Computed properties of Pb3Zn4S7 (Cm)

This crystal was modelled from Cd3Zn4Te7 (Cm; itself made from ZnTe by substitution) by replacing Cd by Pb, then replacing Te by S.

Our DFT code relaxed the cell in HSE06, with our DFT code's soft PAW datasets, plane waves to 420 eV, Gaussian smearing of 0.02 eV. A copy was also relaxed with r2SCAN (our DFT code).

Computing times, on virtual CPUs of a shared AMD EPYC server
Method | k-points | One run
HSE06 (our DFT code) | 7×7×2 | 91 s on 6 CPUs
r2SCAN (our DFT code) | 7×7×2 | 2.6 min on 1 CPU
PBE0 (our DFT code) | 5×5×2 | 97 s on 4 CPUs
G0W0@PBEsol (VASP) | 4×4×1 | not given
One run is the wall time to compute the 14-atom cell from scratch, at fixed geometry with those k-points, plus any analysis of its bands, orbitals and charges, which differs between methods. Semilocal runs correct the energies, forces and stresses of PBE0 (our DFT code) for a coarse k-mesh, and a single run's time leaves them out.

A machine-learned potential finds that this structure, once disturbed, distorts and gains at least 18 meV per atom. Spin-orbit coupling is left out of the properties listed below, though the crystal holds Pb. The formation energy's elemental references include the S8 molecule.

data_Pb3Zn4S7
_symmetry_space_group_name_H-M 'Cm'
_symmetry_Int_Tables_number 8
_cell_length_a 13.267
_cell_length_b 3.966
_cell_length_c 13.486
_cell_angle_alpha 90
_cell_angle_beta 90.58
_cell_angle_gamma 90
loop_
_atom_site_label
_atom_site_fract_x
_atom_site_fract_y
_atom_site_fract_z
Zn1 0.0879 0 0.7976
Zn2 0.7953 0 0.659
Zn3 0.9259 0 0.2051
Zn4 0.6312 0 0.0603
Pb1 0.5097 0 0.5123
Pb2 0.2121 0 0.3398
Pb3 0.3625 0 0.9309
S1 0.6319 0 0.7186
S2 0.3175 0 0.5627
S3 0.0016 0 0.3661
S4 0.7435 0 0.2044
S5 0.4725 0 0.1292
S6 0.1513 0 0.9657
S7 0.907 0 0.7983

Property | Method and value
Band gap (eV) | HSE06 gives 1.84, r2SCAN gives 1.30
Formation energy (eV/atom) | HSE06 gives −0.668, r2SCAN gives −0.727
Volume per atom (Å³) | HSE06 gives 25.34, r2SCAN gives 24.89
Harmonic-mean electron mass (m_e) | r2SCAN gives 0.714

In HSE06 the gap is indirect. PBE0 typically makes a semiconductor's gap 0.5 eV too wide. The hybrid PBE0 in our DFT code disagrees on the band gap, giving 2.51 eV.

At 0 K, the machine-learned potential PET-OMAD-S finds a vibration that is very soft or unstable.